Computed properties of Hf3NbSe7Te (P3m1)

Hf3NbSe7Te was derived from Hf3ZrSe7Te (P3m1; itself made from HfSe2 by substitution) by replacing Zr by Sn, then replacing Sn by Nb.

We optimised the atoms and lattice with plane-wave rev-vdW-DF2 in VASP, keeping the symmetry. We then ran the hybrid HSE06 (VASP) on the result. For comparison we relaxed it with r2SCAN+rVV10 (VASP).

Computing times, on virtual CPUs of a shared Intel Xeon server
Method | k-points | One run
rev-vdW-DF2 (VASP) | 10×10×1 | not given
r2SCAN+rVV10 (VASP) | 10×10×1 | not given
TM (VASP) | 10×10×1 | not given
HSE06 (VASP) | 10×10×1 | not given
PBEsol+DMFT (w2dynamics) | 10×10×2 | 15 min on 8 CPUs
One run is the wall time to compute the 12-atom cell from scratch, at fixed geometry with those k-points, plus any analysis of its bands, orbitals and charges, which differs between methods. HSE06 (VASP) takes its exact exchange from every second k-point along each axis. DMFT's k-points and times are for primitive cells, which can have fewer atoms, and one run covers its bands and all the iterations of its loop.

HSE06 tends to make a metal's bands too wide and its moments too large, so a GGA is often nearer to measurement. The density of states is a broadened average over interpolated bands, and can be 20% or more from the value at the Fermi level itself.

The crystal is trigonal (P3m1). Its primitive cell in fractional coordinates:
a, b, c = 3.694, 3.694, 25.019 Å; α, β, γ = 90°, 90°, 120°
Se 0.6667 0.3333 0.1898
Se 0.6667 0.3333 0.4377
Se 0.3333 0.6667 0.3179
Se 0.6667 0.3333 0.6853
Se 0.3333 0.6667 0.5656
Se 0.6667 0.3333 0.9295
Se 0.3333 0.6667 0.8132
Nb 0 0 0.9909
Te 0.3333 0.6667 0.0655
Hf 0 0 0.2541
Hf 0 0 0.5016
Hf 0 0 0.7491

Property | Method and value
Formation energy (eV/atom) | rev-vdW-DF2 gives −1.159, r2SCAN+rVV10 gives −1.340
Volume per atom (Å³) | rev-vdW-DF2 gives 24.64, r2SCAN+rVV10 gives 25.11
Density of states within 0.4 eV of E_F (states/eV per atom) | rev-vdW-DF2 gives 0.28, HSE06 gives 0.21, r2SCAN+rVV10 gives 0.26

It has no band gap in rev-vdW-DF2, and the states at the Fermi level are mainly Nb d and Hf d. It has none in HSE06 either. Dynamical mean-field theory (PBEsol+DMFT in w2dynamics; U = 3 eV and J = 0.48 eV on Nb d; a static U of 3 eV on Se p and 2 eV on Te p) describes the paramagnet at 600 K. Such results depend on U and J, and some true Mott insulators stay metals. The paramagnet is a Fermi liquid. It has a mass enhancement of 1.2 and no large unscreened d moment.